Crystal record: Mg2TiGeN4 (Pmn21)

Mg2TiGeN4 was derived from Mg2TiSiN4 (Pmn21) by replacing Si by Ge.

The geometry is from HSE06 (VASP, 520 eV cutoff) under symmetry constraints. Values from r2SCAN (VASP) and the machine-learned potential PET-OMat-S+D3(BJ) follow a separate relaxation.

Computing times, on virtual CPUs of a shared Intel Xeon server
Method | k-points | One run
HSE06 (VASP) | 3×3×3 | 12 min on 16 CPUs
r2SCAN (VASP) | 4×5×5 | 4.7 min on 2 CPUs
revTPSS (VASP) | 4×5×5 | 3.1 min on 4 CPUs
MN15-L (VASP) | 4×5×5 | 14 min on 4 CPUs
DD-RSH-CAM (VASP) | 2×3×3 | 4.1 min on 16 CPUs
PET-OMat-S+D3(BJ) | n/a | under 1 s on 1 CPU
One run is the wall time to compute the 16-atom cell from scratch, at fixed geometry with those k-points, plus any analysis of its bands, orbitals and charges, which differs between methods. One run of DD-RSH-CAM (VASP) leaves out the run for its permittivity. Semilocal runs correct the energies, forces and stresses of HSE06 (VASP) for a coarse k-mesh, and a single run's time leaves them out.

The HSE06 k-mesh is coarse, which can put its gap about 0.05 eV off.

The crystal is orthorhombic (Pmn21). Its primitive cell in extended XYZ format, in Å:
16
Lattice="6.4842 0 0 0 5.7542 0 0 0 5.1424" pbc="T T T"
N 0 3.658 4.499
N 3.242 2.096 1.928
N 0 2.035 1.913
N 3.242 3.719 4.484
N 1.583 1.061 4.694
N 1.659 4.693 2.123
N 4.901 1.061 4.694
N 4.825 4.693 2.123
Mg 1.616 4.78 0.007
Mg 1.627 0.975 2.578
Mg 4.869 4.78 0.007
Mg 4.858 0.975 2.578
Ge 0 1.934 0.053
Ge 3.242 3.82 2.624
Ti 0 3.788 2.61
Ti 3.242 1.966 0.039

Mg has 4 N at 2.05 to 2.12 Å; Ti has 4 N at 1.89 to 1.95 Å; Ge has 4 N at 1.86 to 1.88 Å.

Property | Method and value
Band gap (eV) | HSE06 gives 4.03, r2SCAN gives 3.06
Formation energy (eV/atom) | HSE06 gives −1.011, r2SCAN gives −1.117, PET-OMat-S+D3(BJ) gives −1.025
Volume per atom (Å³) | HSE06 gives 11.99, r2SCAN gives 12.06, PET-OMat-S+D3(BJ) gives 12.06
Bulk modulus (GPa) | PET-OMat-S+D3(BJ) gives 147
Harmonic-mean electron mass (m_e) | HSE06 gives 1.203, r2SCAN gives 1.326
Harmonic-mean hole mass (m_e) | HSE06 gives 1.37, r2SCAN gives 1.49

In HSE06 the gap is indirect.

At 0 K, PET-OMat-S+D3(BJ) finds no imaginary vibration in a supercell of 32 atoms.